Relaxed structures: RuNbP2

In RuNbP2 at 6 GPa, every Ru atom was replaced by Ti or V. Each began in the structure of RuNbP2, and the atoms and the lattice relaxed at 6 GPa within its symmetry.

RuNbP2 (P3m1), at 6 GPa, relaxed in PBE (VASP):
{"group": "P3m1", "cell": {"a": 3.983, "c": 4.991}, "sites": [["Nb", "1b", "1/3", "2/3", 0.0069], ["P", "1b", "1/3", "2/3", 0.4922], ["P", "1c", "2/3", "1/3", 0.889], ["Ru", "1c", "2/3", "1/3", 0.3819]]}

TiNbP2 (P-6m2), at 6 GPa, relaxed in PBE (VASP):
{"group": "P-6m2", "cell": {"a": 4.176, "c": 4.857}, "sites": [["Nb", "1b", 0, 0, 0.5], ["P", "1a", 0, 0, 0], ["P", "1d", "1/3", "2/3", 0.5], ["Ti", "1c", "1/3", "2/3", 0]]}

VNbP2 (P3m1), at 6 GPa, relaxed in PBE (VASP):
{"group": "P3m1", "cell": {"a": 4.097, "c": 4.798}, "sites": [["Nb", "1b", "1/3", "2/3", 0.9422], ["P", "1b", "1/3", "2/3", 0.4423], ["P", "1c", "2/3", "1/3", 0.9427], ["V", "1c", "2/3", "1/3", 0.4428]]}
